Relaxed structures: Hf3TiO8

In Hf3TiO8, every Ti atom was replaced by V or Sn. Each began in the structure of Hf3TiO8, and the atoms and the lattice relaxed within its symmetry.

Hf3TiO8 (Amm2), unstable to distortion according to a learned potential, relaxed in LDA (VASP):
{"group": "Amm2", "cell": {"a": 3.487, "b": 6.969, "c": 10.133}, "sites": [["Hf", "2b", 0.5, 0, 0.9993], ["Hf", "4d", 0, 0.2473, 0.75], ["O", "2a", 0, 0, 0.1484], ["O", "2a", 0, 0, 0.4111], ["O", "2a", 0, 0, 0.6499], ["O", "2a", 0, 0, 0.8972], ["O", "4e", 0.5, 0.2411, 0.5959], ["O", "4e", 0.5, 0.2457, 0.3505], ["Ti", "2b", 0.5, 0, 0.5013]]}

Hf3VO8 (Amm2), spin-polarized, unstable to distortion according to a learned potential, relaxed in LDA (VASP):
{"group": "Amm2", "cell": {"a": 3.46, "b": 6.971, "c": 10.068}, "sites": [["Hf", "2b", 0.5, 0, 0.0001], ["Hf", "4d", 0, 0.2459, 0.7491], ["O", "2a", 0, 0, 0.1479], ["O", "2a", 0, 0, 0.4122], ["O", "2a", 0, 0, 0.6465], ["O", "2a", 0, 0, 0.895], ["O", "4e", 0.5, 0.2391, 0.5971], ["O", "4e", 0.5, 0.2437, 0.353], ["V", "2b", 0.5, 0, 0.5001]]}

Hf3SnO8 (Amm2), unstable to distortion according to a learned potential, relaxed in LDA (VASP):
{"group": "Amm2", "cell": {"a": 3.515, "b": 7.104, "c": 10.298}, "sites": [["Hf", "2b", 0.5, 0, 0.9983], ["Hf", "4d", 0, 0.2495, 0.7497], ["O", "2a", 0, 0, 0.1514], ["O", "2a", 0, 0, 0.4], ["O", "2a", 0, 0, 0.6531], ["O", "2a", 0, 0, 0.9009], ["O", "4e", 0.5, 0.2455, 0.8481], ["O", "4e", 0.5, 0.2498, 0.5989], ["Sn", "2b", 0.5, 0, 0.5031]]}
